Relaxed structures: B5PAs2Sb2

One point defect at a time was put into B5PAs2Sb2: Sb vacancy (site 1 of 2); O interstitial. The perfect cell has 50 atoms. Its lattice was held, and the atoms relaxed.

B5PAs2Sb2 (Imm2), relaxed in r2SCAN+D3(BJ):
{"group": "Imm2", "cell": {"a": 3.458, "b": 3.46, "c": 24.626}, "sites": [["As", "2a", 0, 0, 0.3993], ["As", "2a", 0, 0, 0.605], ["B", "2b", 0, 0.5, 0.058], ["B", "2b", 0, 0.5, 0.2401], ["B", "2b", 0, 0.5, 0.4464], ["B", "2b", 0, 0.5, 0.6533], ["B", "2b", 0, 0.5, 0.8521], ["P", "2a", 0, 0, 0.1971], ["Sb", "2a", 0, 0, 0.0022], ["Sb", "2a", 0, 0, 0.7964]]}

A neutral Sb vacancy (site 1 of 2) in B5PAs2Sb2 (Imm2), 50-atom cell, relaxed in r2SCAN:
49
Lattice="-3.4759 -6.9472 0 6.9518 -3.4736 0 -1.7379 5.2104 12.365" pbc="T T T"
Sb 3.435 -7.234 0.007
Sb 0.041 -3.187 0.007
Sb -0.284 -6.906 0.102
Sb 3.76 -3.514 0.102
B 1.63 -6.979 1.4
B -1.738 -3.474 1.407
B 1.846 -3.442 1.4
B -2.413 -6.943 1.519
B 5.888 -3.478 1.519
As 1.738 -5.21 2.537
As -1.795 -5.203 2.597
As -1.681 -1.744 2.597
As 1.687 -1.736 2.607
As 5.264 -1.738 2.607
B 0 -5.239 3.754
B 3.476 -5.181 3.754
B -3.474 -5.132 3.834
B -0.002 -1.815 3.834
B 3.476 -1.737 3.769
P 0.012 -6.95 4.861
P 3.48 -6.905 4.889
P -0.004 -3.516 4.889
P 3.464 -3.471 4.861
P 0 0 4.867
B 1.737 -6.935 5.95
B -1.738 -3.474 5.936
B 1.739 -3.485 5.95
B -1.728 0.004 5.924
B 1.728 -0.004 5.924
Sb -1.792 -5.209 7.312
Sb 1.738 -5.21 7.349
Sb -1.684 -1.738 7.312
Sb 1.745 -1.727 7.344
Sb 5.207 -1.746 7.344
B -0.069 -5.211 8.651
B -3.406 -1.736 8.651
B 0.027 -1.74 8.749
B 3.476 -1.737 8.736
B -0.027 1.74 8.749
As -0.009 -3.536 9.872
As -3.467 -3.411 9.872
As -3.475 -0.05 9.864
As 0 0 9.936
As 3.475 0.05 9.864
B 1.732 -4.141 10.965
B -1.732 4.141 10.965
B -1.738 -3.474 11.065
B 1.77 -0.106 11.078
B -1.77 0.106 11.078

A neutral Sb vacancy (site 1 of 2) in B5PAs2Sb2 (Imm2), 50-atom cell, relaxed in PBEsol:
49
Lattice="-3.4607 -6.9161 0 6.9213 -3.4581 0 -1.7303 5.1871 12.3098" pbc="T T T"
Sb 3.416 -7.219 0.002
Sb 0.044 -3.155 0.002
Sb -0.299 -6.872 0.11
Sb 3.76 -3.502 0.11
B 1.617 -6.95 1.393
B -1.73 -3.458 1.399
B 1.843 -3.424 1.393
B 5.904 -3.463 1.494
B 1.017 0.005 1.494
As 1.73 -5.187 2.522
As -1.788 -5.184 2.579
As -1.672 -1.732 2.579
As 1.679 -1.722 2.59
As 5.243 -1.736 2.59
B 0 -5.218 3.734
B 3.461 -5.156 3.734
B 3.461 -1.729 3.749
B -3.459 -5.111 3.818
B -0.002 -1.805 3.818
P 0.014 -6.92 4.835
P 3.446 -3.455 4.835
P 0 0 4.838
P 3.465 -6.87 4.864
P -0.004 -3.504 4.864
B 1.73 -6.904 5.917
B -1.73 -3.458 5.901
B 1.731 -3.47 5.917
B -1.722 0.005 5.888
B 1.722 -0.005 5.888
Sb -1.789 -5.186 7.278
Sb 1.73 -5.187 7.319
Sb -1.672 -1.73 7.278
Sb 1.738 -1.718 7.31
Sb 5.183 -1.74 7.31
B -0.072 -5.188 8.616
B -3.389 -1.728 8.616
B 0.03 -1.733 8.719
B 3.461 -1.729 8.706
B -0.03 1.733 8.719
As -0.005 -3.522 9.838
As -3.455 -3.394 9.838
As -3.465 -0.052 9.829
As 3.465 0.052 9.829
As 0 0 9.899
B 1.723 -4.171 10.935
B -1.723 4.171 10.935
B -1.73 -3.458 11.022
B 1.764 -0.113 11.033
B -1.764 0.113 11.033

A neutral Sb vacancy (site 1 of 2) in B5PAs2Sb2 (Imm2), 50-atom cell, relaxed in r2SCAN+D3(BJ):
49
Lattice="-3.4604 -6.9162 0 6.9208 -3.4581 0 -1.7302 5.1871 12.3129" pbc="T T T"
Sb 3.418 -7.208 0.005
Sb 0.043 -3.166 0.005
Sb -0.289 -6.874 0.104
Sb 3.75 -3.5 0.104
B 1.62 -6.949 1.393
B -1.73 -3.458 1.401
B 1.84 -3.425 1.393
B -2.399 -6.912 1.5
B 5.86 -3.463 1.5
As 1.73 -5.187 2.524
As -1.786 -5.181 2.583
As -1.674 -1.735 2.583
As 1.681 -1.726 2.593
As 5.24 -1.732 2.593
B 0.001 -5.216 3.737
B 3.46 -5.158 3.737
B -3.459 -5.111 3.816
B -0.002 -1.805 3.816
B 3.46 -1.729 3.752
P 0.013 -6.919 4.839
P 3.448 -3.455 4.839
P 0 0 4.844
P 3.464 -6.873 4.867
P -0.004 -3.501 4.867
B 1.729 -6.904 5.923
B -1.73 -3.458 5.908
B 1.731 -3.47 5.923
B -1.721 0.004 5.896
B 1.721 -0.004 5.896
Sb -1.784 -5.186 7.282
Sb 1.73 -5.187 7.319
Sb -1.676 -1.73 7.282
Sb 1.737 -1.719 7.312
Sb 5.184 -1.739 7.312
B -0.069 -5.188 8.617
B -3.392 -1.728 8.617
B 0.027 -1.731 8.716
B 3.46 -1.729 8.702
B -0.027 1.731 8.716
As -0.007 -3.519 9.834
As -3.453 -3.397 9.834
As -3.461 -0.049 9.826
As 3.461 0.049 9.826
As 0 0 9.898
B 1.724 -4.121 10.931
B -1.724 4.121 10.931
B -1.73 -3.458 11.021
B 1.763 -0.109 11.033
B -1.763 0.109 11.033

A neutral O interstitial in B5PAs2Sb2 (Imm2), 50-atom cell, relaxed in r2SCAN:
51
Lattice="-3.4759 -6.9472 0 6.9518 -3.4736 0 -1.7379 5.2104 12.365" pbc="T T T"
Sb -0.011 -3.484 0.031
Sb 3.476 -3.477 0.039
Sb 0.022 -0.002 0.038
Sb -0.008 -6.938 0.055
Sb 3.472 -6.928 0.068
B -1.733 -6.959 1.445
B 1.72 -6.977 1.432
B -1.729 -3.489 1.435
B 1.713 -3.529 1.386
B 5.242 -3.531 1.376
As 1.708 -1.81 2.527
As 5.241 -1.824 2.515
As -1.744 -5.212 2.622
As 1.724 -5.242 2.6
As -1.725 -1.758 2.592
B 3.477 -2.066 3.606
B 3.475 -5.309 3.776
B -3.503 -5.215 3.797
B -0.005 -5.108 3.826
B 0.019 -1.711 3.795
O 3.519 -1.089 4.589
P 3.475 -3.645 4.818
P 3.453 -6.949 4.888
P 0.001 -3.4 4.892
P 0.011 0.044 4.881
P -0.002 -6.577 5.134
B 1.759 -3.421 5.924
B -1.749 0.037 5.908
B -1.751 -3.413 5.952
B 1.7 0.177 6.034
B 1.771 -6.771 6.051
Sb -1.738 -1.671 7.34
Sb 1.764 -1.657 7.305
Sb 5.19 -1.672 7.305
Sb -1.773 -5.088 7.419
Sb 1.772 -5.079 7.425
B -0.001 -5.157 8.744
B 0.017 -1.706 8.69
B 3.479 -1.699 8.708
B -0.044 1.789 8.729
B -3.448 -1.677 8.756
As -3.489 -3.44 9.89
As 0.003 -3.429 9.895
As 3.486 -3.429 9.893
As -0.004 0.025 9.867
As 3.479 0.029 9.879
B -1.745 -3.457 11.047
B -1.738 0.007 11.035
B 1.735 0.009 11.031
B -1.734 3.485 11.041
B 1.743 -3.448 11.056

A neutral O interstitial in B5PAs2Sb2 (Imm2), 50-atom cell, relaxed in PBEsol:
51
Lattice="-3.4607 -6.9161 0 6.9213 -3.4581 0 -1.7303 5.1871 12.3098" pbc="T T T"
Sb -0.011 -3.467 0.031
Sb 3.462 -3.458 0.04
Sb 0.021 0.001 0.038
Sb -0.009 -6.905 0.054
Sb 3.457 -6.894 0.069
B -1.726 -6.925 1.443
B 1.713 -6.944 1.428
B -1.721 -3.473 1.432
B 1.707 -3.512 1.383
B 5.218 -3.513 1.377
As 1.701 -1.798 2.519
As 5.217 -1.808 2.51
As -1.738 -5.188 2.612
As 1.718 -5.217 2.588
As -1.715 -1.748 2.584
B 3.46 -2.061 3.595
B 3.461 -5.293 3.757
B -3.487 -5.191 3.784
B -0.003 -5.088 3.803
B 0.02 -1.702 3.783
O 3.49 -1.12 4.618
P 3.46 -3.639 4.795
P 3.441 -6.923 4.865
P 0.002 -3.388 4.87
P 0.01 0.042 4.858
P -0.001 -6.541 5.117
B -1.741 -3.398 5.916
B 1.752 -3.408 5.887
B -1.742 0.036 5.872
B 1.77 -6.74 6.014
B 1.686 0.18 6.001
Sb -1.73 -1.663 7.302
Sb 5.167 -1.665 7.265
Sb 1.756 -1.648 7.265
Sb -1.766 -5.059 7.387
Sb 1.765 -5.053 7.39
B 0.018 -1.699 8.65
B -0.001 -5.134 8.706
B -3.431 -1.671 8.718
B 3.463 -1.691 8.666
B -0.049 1.781 8.691
As -3.474 -3.424 9.846
As 0.004 -3.411 9.85
As 3.471 -3.411 9.846
As -0.003 0.025 9.82
As 3.464 0.03 9.832
B -1.738 -3.44 10.994
B 1.736 -3.43 11.003
B -1.729 0.008 10.981
B 1.728 0.011 10.977
B -1.728 3.471 10.99

A neutral O interstitial in B5PAs2Sb2 (Imm2), 50-atom cell, relaxed in r2SCAN+D3(BJ):
51
Lattice="-3.4604 -6.9162 0 6.9208 -3.4581 0 -1.7302 5.1871 12.3129" pbc="T T T"
Sb -0.011 -3.467 0.033
Sb 3.46 -3.461 0.039
Sb 0.023 -0.003 0.036
Sb -0.009 -6.906 0.055
Sb 3.456 -6.897 0.069
B -1.726 -6.926 1.442
B 1.711 -6.947 1.428
B -1.722 -3.474 1.43
B 1.706 -3.511 1.386
B 5.219 -3.519 1.368
As 1.699 -1.797 2.523
As 5.217 -1.819 2.499
As -1.739 -5.188 2.612
As 1.714 -5.219 2.59
As -1.719 -1.75 2.581
B 3.462 -2.06 3.589
B 3.457 -5.288 3.76
B -3.492 -5.192 3.781
B -0.007 -5.084 3.809
B 0.015 -1.702 3.781
O 3.544 -1.088 4.575
P 3.456 -3.631 4.798
P 3.434 -6.92 4.868
P -0.001 -3.385 4.872
P 0.006 0.043 4.859
P -0.002 -6.545 5.113
B -1.745 -3.398 5.924
B 1.75 -3.405 5.896
B -1.744 0.037 5.881
B 1.765 -6.735 6.029
B 1.69 0.173 6
Sb -1.731 -1.664 7.308
Sb 5.166 -1.663 7.273
Sb 1.756 -1.649 7.272
Sb -1.764 -5.066 7.385
Sb 1.766 -5.052 7.398
B -0.002 -5.134 8.709
B -3.431 -1.668 8.723
B 0.017 -1.699 8.653
B 3.463 -1.691 8.672
B -0.044 1.779 8.691
As -3.472 -3.426 9.847
As -0.004 0.025 9.824
As 3.463 0.029 9.837
As 0.003 -3.413 9.854
As 3.472 -3.412 9.853
B -1.738 -3.441 11
B 1.735 -3.432 11.008
B -1.729 0.008 10.989
B 1.727 0.009 10.983
B -1.725 3.468 10.993
